Relaxed structures: LaZrNO2

In LaZrNO2, every La atom was replaced by Al, Y or Lu. Each began in the structure of LaZrNO2, and the atoms and the lattice relaxed within its symmetry.

YZrNO2 (Pmma), unstable to distortion according to a learned potential, relaxed in PBEsol (VASP):
{"group": "Pmma", "cell": {"a": 5.947, "b": 3.848, "c": 5.999}, "sites": [["N", "2d", 0, 0.5, 0.5], ["O", "2b", 0, 0.5, 0], ["O", "2e", 0.25, 0, 0.1653], ["Y", "2e", 0.25, 0, 0.8034], ["Zr", "2f", 0.25, 0.5, 0.2713]]}

LuZrNO2 (Pmma), unstable to distortion according to a learned potential, relaxed in PBEsol (VASP):
{"group": "Pmma", "cell": {"a": 5.95, "b": 3.817, "c": 5.998}, "sites": [["Lu", "2e", 0.25, 0, 0.8093], ["N", "2d", 0, 0.5, 0.5], ["O", "2b", 0, 0.5, 0], ["O", "2e", 0.25, 0, 0.1624], ["Zr", "2f", 0.25, 0.5, 0.2735]]}
